Relaxed structures: La2Pd2Ge

The outermost plane of La on both faces of a (100) film of La2Pd2Ge was replaced by Y, Sm or Gd. The film has 15 atoms in its cell. They relaxed, at the in-plane lattice that an earlier step gave it.

A (100) film of La2Pd2Ge, about 11 Å thick (on the ordered crystal's own axes), relaxed in PBEsol (our DFT code):
15
Lattice="7.5159 0 0 0 3.9943 0 0 0 23.2543" pbc="T T F"
Pd 0.649 1.997 6.733
La 5.843 0 6.767
Ge 3.981 1.997 8.243
La 1.54 0 8.821
Pd 6.577 1.997 8.869
La 5.267 0 10.518
Pd 2.773 1.997 10.566
Ge 0 1.997 11.627
La 2.249 0 12.736
Pd 4.743 1.997 12.688
La 5.976 0 14.434
Pd 0.939 1.997 14.385
Ge 3.534 1.997 15.011
La 1.673 0 16.488
Pd 6.867 1.997 16.521

A (100) film of La2Pd2Ge, about 11 Å thick (on the ordered crystal's own axes), relaxed in SOGGA (VASP):
15
Lattice="7.5159 0 0 0 3.9943 0 0 0 23.2543" pbc="T T F"
La 5.856 0 6.813
Pd 0.709 1.997 6.815
Ge 3.969 1.997 8.263
La 1.525 0 8.879
Pd 6.567 1.997 8.884
La 5.26 0 10.52
Pd 2.778 1.997 10.584
Ge 0 1.997 11.627
La 2.256 0 12.734
Pd 4.738 1.997 12.67
La 5.991 0 14.375
Pd 0.949 1.997 14.37
Ge 3.547 1.997 14.991
La 1.66 0 16.442
Pd 6.806 1.997 16.439

A (100) film of La2Pd2Ge, about 11 Å thick (on the ordered crystal's own axes), relaxed in r2SCAN (our DFT code):
15
Lattice="7.5159 0 0 0 3.9943 0 0 0 23.2543" pbc="T T F"
Pd 0.548 1.997 6.526
La 5.748 0 6.626
Ge 3.958 1.997 8.2
La 1.524 0 8.714
Pd 6.565 1.997 8.751
La 5.284 0 10.488
Pd 2.75 1.997 10.544
Ge 0 1.997 11.627
Pd 4.766 1.997 12.71
La 2.232 0 12.766
La 5.992 0 14.541
Pd 0.951 1.997 14.503
Ge 3.558 1.997 15.054
La 1.768 0 16.628
Pd 6.968 1.997 16.729

A (100) film of La2Pd2Ge, about 11 Å thick (on the ordered crystal's own axes), with Y for the outermost La, relaxed in PBEsol (our DFT code):
15
Lattice="7.5159 0 0 0 3.9943 0 0 0 22.793" pbc="T T F"
Pd 0.567 1.997 6.476
Y 5.947 0 6.803
Ge 4.18 1.997 8.043
La 1.724 0 8.427
Pd 6.791 1.997 8.796
La 5.296 0 10.349
Pd 2.802 1.997 10.278
Ge 0 1.997 11.397
La 2.22 0 12.445
Pd 4.714 1.997 12.515
Pd 0.725 1.997 13.997
La 5.792 0 14.366
Ge 3.336 1.997 14.75
Y 1.569 0 15.99
Pd 6.949 1.997 16.317

A (100) film of La2Pd2Ge, about 11 Å thick (on the ordered crystal's own axes), with Y for the outermost La, relaxed in SOGGA (VASP):
15
Lattice="7.5159 0 0 0 3.9943 0 0 0 22.793" pbc="T T F"
Pd 0.59 1.997 6.53
Y 5.955 0 6.839
Ge 4.179 1.997 8.069
La 1.715 0 8.474
Pd 6.791 1.997 8.82
Pd 2.809 1.997 10.293
La 5.293 0 10.354
Ge 0 1.997 11.397
La 2.223 0 12.439
Pd 4.707 1.997 12.5
Pd 0.725 1.997 13.973
La 5.801 0 14.319
Ge 3.337 1.997 14.724
Y 1.561 0 15.954
Pd 6.925 1.997 16.263

A (100) film of La2Pd2Ge, about 11 Å thick (on the ordered crystal's own axes), with Y for the outermost La, relaxed in r2SCAN (our DFT code):
15
Lattice="7.5159 0 0 0 3.9943 0 0 0 22.793" pbc="T T F"
Pd 0.471 1.997 6.282
Y 5.858 0 6.692
Ge 4.148 1.997 8.003
La 1.71 0 8.315
Pd 6.787 1.997 8.685
La 5.312 0 10.324
Pd 2.754 1.997 10.254
Ge 0 1.997 11.397
La 2.204 0 12.469
Pd 4.761 1.997 12.539
Pd 0.729 1.997 14.108
La 5.806 0 14.478
Ge 3.368 1.997 14.79
Y 1.658 0 16.101
Pd 7.045 1.997 16.511
